Ba2CuZn (Amm2)

The starting structure is a calculated one from the Alexandria database (agm003171960).

r2SCAN: meta-GGA DFT (our DFT code), gave the structure
HSE06: hybrid DFT (our DFT code), at the r2SCAN geometry
PBEsol: plane-wave DFT (our DFT code), relaxed for itself
MACE-MPA-0: machine-learned potential, relaxed for itself

Computing times, on virtual CPUs of a shared AMD EPYC server
Method | k-points | One run
r2SCAN (our DFT code) | 9×9×9 | 2.2 min on 1 CPU
r2SCAN (GPAW) | 9×9×9 | not given
PBEsol (our DFT code) | 9×9×9 | 88 s on 1 CPU
v2-sregTM (VASP) | 9×9×9 | not given
r2SCAN (our DFT code, second run) | 9×9×9 | 73 s on 1 CPU
HSE06 (our DFT code) | 9×9×9 | 4 min on 8 CPUs
HSE12 (our DFT code) | 9×9×9 | 3.1 min on 8 CPUs
MACE-MPA-0 | n/a | under 1 s on 1 CPU
One run is the wall time to compute the 4-atom cell from scratch, at fixed geometry with those k-points, plus any analysis of its bands, orbitals and charges, which differs between methods.

The Fermi velocity is from interpolated bands, which at times puts it 10 to 20% too low. HSE06 tends to make a metal's bands too wide and its moments too large, so a GGA is often nearer to measurement. The density of states is a broadened average over interpolated bands, and can be 20% or more from the value at the Fermi level itself.

Property | r2SCAN | HSE06 | PBEsol | MACE-MPA-0
Formation energy (eV/atom) | −0.068 | n/a | −0.054 | −0.089
Volume per atom (Å³) | 34.23 | n/a | 32.00 | 34.41
Bulk modulus (GPa) | n/a | n/a | 19 | 16
Density of states at E_F (states/eV per atom) | 0.81 | 0.68 | 0.81 | n/a
Shear modulus (GPa) | n/a | n/a | 7 | 8
Debye temperature from elasticity (K) | n/a | n/a | 125 | 129
Highest phonon at Γ (cm⁻¹) | n/a | n/a | 149 | 125
Mean Fermi velocity (10⁵ m/s) | 3.4 | 4.1 | 3.5 | n/a

It has no band gap in r2SCAN. It has none in HSE06 or HSE12 either.

At 0 K, PBEsol finds no imaginary vibration at the zone centre.

The crystal is orthorhombic, Amm2 (No. 38), with a = 4.625 Å, b = 4.781 Å, c = 12.385 Å. Its sites are Cu 2a (0, 0, 0.3176); Zn 2b (1/2, 0, 0.4096); Ba 2a (0, 0, 0.9997), 2b (1/2, 0, 0.7198).